Relaxed structures: SbBr3

Hydrostatic pressure was applied to SbBr3. The atoms and the lattice relaxed at each pressure.

SbBr3 (P-1), relaxed in rVV10 (our DFT code):
{"group": "P-1", "cell": {"a": 6.758, "b": 7.055, "c": 7.059, "alpha": 60.02, "beta": 69.84, "gamma": 80.09}, "sites": [["Br", "2i", 0.2555, 0.8364, 0.5884], ["Br", "2i", 0.2626, 0.1663, 0.906], ["Br", "2i", 0.2667, 0.49, 0.2563], ["Sb", "2i", 0.0117, 0.167, 0.663]]}

SbBr3 (P-1), relaxed in r2SCAN+D3(BJ) (our DFT code):
{"group": "P-1", "cell": {"a": 6.686, "b": 7.2, "c": 7.358, "alpha": 119.22, "beta": 100.11, "gamma": 100.6}, "sites": [["Br", "2i", 0.2374, 0.3798, 0.5304], ["Br", "2i", 0.2564, 0.7327, 0.2759], ["Br", "2i", 0.2667, 0.1402, 0.9575], ["Sb", "2i", 0.0297, 0.3454, 0.1787]]}

SbBr3 (P-1), relaxed in HSE06+D3(BJ) (our DFT code):
{"group": "P-1", "cell": {"a": 6.506, "b": 7.093, "c": 7.281, "alpha": 119.12, "beta": 99.95, "gamma": 100.78}, "sites": [["Br", "2i", 0.2363, 0.373, 0.5264], ["Br", "2i", 0.2566, 0.7366, 0.2794], ["Br", "2i", 0.2709, 0.1443, 0.9571], ["Sb", "2i", 0.0226, 0.3435, 0.1768]]}

SbBr3 (P-1), at 1 GPa, relaxed in rVV10 (our DFT code):
{"group": "P-1", "cell": {"a": 6.624, "b": 6.924, "c": 6.924, "alpha": 60.01, "beta": 69.78, "gamma": 80.05}, "sites": [["Br", "2i", 0.2642, 0.8283, 0.0851], ["Br", "2i", 0.2643, 0.1717, 0.4134], ["Br", "2i", 0.2702, 0.4999, 0.7422], ["Sb", "2i", 0.0001, 0.1665, 0.1667]]}

SbBr3 (P-1), at 2 GPa, relaxed in rVV10 (our DFT code):
{"group": "P-1", "cell": {"a": 6.533, "b": 6.83, "c": 6.833, "alpha": 60.02, "beta": 80.07, "gamma": 69.81}, "sites": [["Br", "2i", 0.2681, 0.5887, 0.8233], ["Br", "2i", 0.2682, 0.9121, 0.1766], ["Br", "2i", 0.2715, 0.2353, 0.5], ["Sb", "2i", 0.0001, 0.6669, 0.1661]]}

SbBr3 (started in P-1), at 3 GPa, relaxed in rVV10 (our DFT code):
{"group": "C2/m", "cell": {"a": 6.761, "b": 11.708, "c": 6.462, "beta": 110.14}, "sites": [["Br", "4i", 0.2302, 0.5, 0.2282], ["Br", "8j", 0.2492, 0.3401, 0.7714], ["Sb", "4h", 0, 0.1673, 0.5]]}

SbBr3 (started in P-1), at 3 GPa, relaxed in r2SCAN+D3(BJ) (our DFT code):
{"group": "C2/m", "cell": {"a": 6.706, "b": 11.621, "c": 6.458, "beta": 110.11}, "sites": [["Br", "4i", 0.2365, 0.5, 0.7308], ["Br", "8j", 0.2498, 0.3377, 0.2663], ["Sb", "4g", 0, 0.1669, 0]]}

SbBr3 (started in P-1), at 3 GPa, relaxed in HSE06+D3(BJ) (our DFT code):
{"group": "C2/m", "cell": {"a": 6.644, "b": 11.508, "c": 6.38, "beta": 110.14}, "sites": [["Br", "4i", 0.2337, 0, 0.7311], ["Br", "8j", 0.2494, 0.1612, 0.2676], ["Sb", "4g", 0, 0.3329, 0]]}

SbBr3 (started in P-1), at 4 GPa, relaxed in rVV10 (our DFT code):
{"group": "C2/m", "cell": {"a": 6.703, "b": 11.597, "c": 6.403, "beta": 110.08}, "sites": [["Br", "4i", 0.2262, 0.5, 0.7284], ["Br", "8j", 0.2492, 0.3415, 0.2743], ["Sb", "4g", 0, 0.1676, 0]]}

SbBr3 (started in P-1), at 4 GPa, relaxed in r2SCAN+D3(BJ) (our DFT code):
{"group": "C2/m", "cell": {"a": 6.646, "b": 11.511, "c": 6.394, "beta": 110.08}, "sites": [["Br", "4i", 0.2323, 0.5, 0.7301], ["Br", "8j", 0.2495, 0.3393, 0.2692], ["Sb", "4g", 0, 0.1671, 0]]}

SbBr3 (started in P-1), at 4 GPa, relaxed in HSE06+D3(BJ) (our DFT code):
{"group": "C2/m", "cell": {"a": 6.588, "b": 11.402, "c": 6.317, "beta": 110.11}, "sites": [["Br", "4i", 0.2296, 0, 0.7306], ["Br", "8j", 0.2493, 0.1597, 0.2706], ["Sb", "4g", 0, 0.3327, 0]]}

SbBr3 (started in P-1), at 4 GPa, relaxed in PBEsol+D3(BJ) (SIESTA) (doubtful):
{"group": "C2/m", "cell": {"a": 6.504, "b": 11.168, "c": 6.199, "beta": 109.71}, "sites": [["Br", "4i", 0.2156, 0.5, 0.7295], ["Br", "8j", 0.2493, 0.1553, 0.7159], ["Sb", "4g", 0, 0.1692, 0]]}
